AlIn3S2Se4 (P1)

AlIn3S2Se4 was modelled from Ga2SSe2 (Cc) by replacing Ga by Al, then replacing 75% of the Al by In in an ordered pattern.

How was it computed?
Structure relaxed by r2SCAN in a DFT program. Also run on that structure: the hybrid HSE06. Relaxed separately: PBEsol.

Computing times, on virtual CPUs of a shared AMD EPYC server
Method | k-points | One run
r2SCAN | 5×5×4 | 4.2 min on 1 CPU
PBEsol | 5×5×4 | 2.4 min on 1 CPU
HSE06 | 3×3×2 | 1.7 min on 1 CPU
DSH | 3×3×2 | 1.9 min on 1 CPU
One run is the wall time to compute the 10-atom cell from scratch, at fixed geometry with those k-points, plus any analysis of its bands, orbitals and charges, which differs between methods. One run of DSH leaves out the run for its permittivity.

The formation energy's elemental references include the S8 molecule.

Where are the atoms?
The crystal is triclinic (P1). Its primitive cell in POSCAR format:
AlIn3S2Se4
1.0
4.7267 3.8528 -3.5403
4.7218 3.781 3.4547
1.0459 -7.6522 0.078
S In Al Se
2 3 1 4
Direct
0.1102 0.2561 0.6192
0.2927 0.1347 0.1478
0.9399 0.073 0.0042
0.7533 0.5463 0.4878
0.5526 0.7725 0.0003
0.0656 0.9267 0.4959
0.5805 0.4338 0.0931
0.4199 0.6134 0.6048
0.9736 0.7554 0.1282
0.7763 0.9528 0.6037

What does the calculation predict?
Band gap (eV): r2SCAN gives 1.62, HSE06 gives 2.15, PBEsol gives 1.05
Formation energy (eV/atom): r2SCAN gives −0.796, PBEsol gives −0.595
Volume per atom (Å³): r2SCAN gives 28.08, PBEsol gives 26.94
Mean static permittivity: r2SCAN gives 10.7
Bulk modulus (GPa): PBEsol gives 24
Harmonic-mean electron mass (m_e): r2SCAN gives 0.211, PBEsol gives 0.156

In r2SCAN the gap is direct; the valence edge is mainly S p and Se p; the conduction edge is mainly In s and Se p.

What is known of its stability?
At 0 K, r2SCAN finds no imaginary vibration at the zone centre.